Relaxed structures: Pb2ZrGeN4

In Pb2ZrGeN4, every Pb atom was replaced by Mg, Ni or Pt. Each began in the structure of Pb2ZrGeN4, and the atoms and the lattice relaxed within its symmetry.

Mg2ZrGeN4 (Cm), unstable to distortion according to a learned potential, relaxed in PBEsol (VASP):
{"group": "Cm", "cell": {"a": 9.472, "b": 5.697, "c": 5.47, "beta": 124.42}, "sites": [["Ge", "2a", 0.3809, 0, 0.3899], ["Mg", "2a", 0.1871, 0, 0.6193], ["Mg", "2a", 0.3167, 0.5, 0.741], ["N", "2a", 0.1027, 0.5, 0.7338], ["N", "2a", 0.3774, 0, 0.0518], ["N", "4b", 0.2606, 0.2427, 0.4239], ["Zr", "2a", 0.1141, 0.5, 0.1164]]}

Ni2ZrGeN4 (Cm), held on the lattice of Pb2ZrGeN4, spin-polarized, relaxed in PBEsol (VASP):
{"group": "Cm", "cell": {"a": 9.649, "b": 5.929, "c": 5.408, "beta": 123.01}, "sites": [["Ge", "2a", 0.3863, 0, 0.405], ["N", "2a", 0.1012, 0.5, 0.7309], ["N", "2a", 0.382, 0, 0.0668], ["N", "4b", 0.2512, 0.2393, 0.4275], ["Ni", "2a", 0.2531, 0, 0.6653], ["Ni", "2a", 0.2674, 0.5, 0.6615], ["Zr", "2a", 0.1076, 0.5, 0.1154]]}
